Computed properties of In2GaAl3Sb6 (Cm)

This crystal was modelled from In2GaAl3As6 (Cm; itself made from InAs by substitution) by replacing As by Sb.

How was it computed?
Structure relaxed by PBE in the program VASP. Also run on that structure: the hybrid HSE06@PBE (GPAW) and r2SCAN (VASP). Relaxed separately: the machine-learned potential MACE-MPA-0.

Computing times, on virtual CPUs of a shared server
Method | k-points | One run
PBE (VASP) | 6×3×6 | not given
r2SCAN (VASP) | 6×3×6 | not given
HSE06@PBE (GPAW) | 4×2×4 | 17 min on 8 CPUs
MACE-MPA-0 | n/a | under 1 s on 1 CPU
One run is the wall time to compute the 12-atom cell from scratch, at fixed geometry with those k-points, plus any analysis of its bands, orbitals and charges, which differs between methods.

Where are the atoms?
The crystal is monoclinic (Cm). Its primitive cell in extended XYZ format, in Å:
12
Lattice="0 0 4.4989 -9.0011 0.0005 0 2.2462 -9.5213 -2.2494" pbc="T T T"
Al -4.537 -7.955 2.249
Al -6.707 -4.752 0
Al 0.065 -1.629 2.249
Ga -4.574 -1.545 2.249
Sb -8.888 -0.115 0
Sb -4.603 -0.023 0
Sb -4.585 -6.427 0
Sb 0.076 -6.266 0
Sb -2.285 -2.985 2.249
Sb -6.72 -3.217 2.249
In 0.034 -7.984 2.249
In -2.301 -4.707 0

Al has 4 Sb at 2.68 to 2.73 Å; In has 4 Sb at 2.83 to 2.86 Å; Ga has 4 Sb at 2.70 to 2.72 Å.

What does the calculation predict?
Property | Method and value
Band gap (eV) | PBE gives 0.20, HSE06@PBE gives 0.77, r2SCAN gives 0.61
Formation energy (eV/atom) | PBE gives −0.140, MACE-MPA-0 gives −0.144
Volume per atom (Å³) | PBE gives 32.13, MACE-MPA-0 gives 31.76
Bulk modulus (GPa) | MACE-MPA-0 gives 47

The PBE gap is so narrow that the bands may be crossed or inverted.

What is known of its stability?
At 0 K, MACE-MPA-0 finds no imaginary vibration in a supercell of 24 atoms.